SrCaAuAg (Amm2)

This crystal was built from SrCaAuZn (Amm2) by replacing Zn by Ag.

The geometry is from r2SCAN (our DFT code, 500 eV cutoff) under symmetry constraints. Values from PBEsol (our DFT code) follow a separate relaxation.

Computing times, on virtual CPUs of a shared AMD EPYC server
Method | k-points | One run
r2SCAN (our DFT code) | 9×10×10 | 2 min on 1 CPU
PBEsol (our DFT code) | 9×10×10 | 59 s on 1 CPU
v2-sregTM (VASP) | 9×10×10 | not given
r2SCAN+SOC (our DFT code) | 9×10×10 | 1.8 min on 2 CPUs
HSE06 (our DFT code) | 7×8×8 | 80 s on 6 CPUs
HSE12 (our DFT code) | 7×8×8 | 83 s on 6 CPUs
One run is the wall time to compute the 4-atom cell from scratch, at fixed geometry with those k-points, plus any analysis of its bands, orbitals and charges, which differs between methods.

The plasma energy is the unscreened one, from the bands' slopes on the Fermi surface, which was sampled on a fine grid of its own, and not on the k-mesh. It is not the plasmon's energy, which is shifted by transitions between bands. Among metals that have been measured, Drude fits to optical data mostly come within 10% of such values for simple and noble metals. They are up to about 40% lower for transition metals and their compounds, and lower still for strongly correlated ones. The mean over directions is a root mean square. Spin-orbit coupling can matter with Au: in tests on metals with 5d elements, it lowered the plasma energy by 5% typically and 17% at most. The resistivity is only the part that phonons cause in a perfect, ordered crystal, by the Boltzmann equation with harmonic phonons and no thermal expansion. In tests, half of 74 compounds measured 1.1 to 2 times r2SCAN's value, or 1.2 to 2.1 times PBEsol's, in part from their defects. A quarter measured more, carbides often several times as much, and a few about a third less than was computed. Spin-orbit coupling is left out, and can matter with Au: in tests with Ta, W, Re, Ir and Pt, leaving it out put the resistivity 4 to 36% low. The mean over directions is the inverse of the mean conductivity, and is near a polycrystal's value.

The crystal is orthorhombic (Amm2). Its primitive cell in POSCAR format:
SrCaAuAg
1.0
4.6719 0 0
0 2.1153 5.708
0 -2.1153 5.708
Ca Ag Sr Au
1 1 1 1
Direct
0.5 0.7167 0.7167
0 0.2792 0.2792
0 0.9961 0.9961
0.5 0.4263 0.4263

At 0 K, r2SCAN finds no imaginary vibration in a supercell of 108 atoms.

Property | r2SCAN | PBEsol
Formation energy (eV/atom) | −0.564 | −0.518
Volume per atom (Å³) | 28.20 | 27.22
Resistivity from phonons at 300 K (mean over directions), in μΩ cm | 17.1 | 15.2
Drude plasma energy (mean over directions), in eV | 4.35 | 4.33

It has no band gap in r2SCAN. It has none in HSE06 or HSE12 either.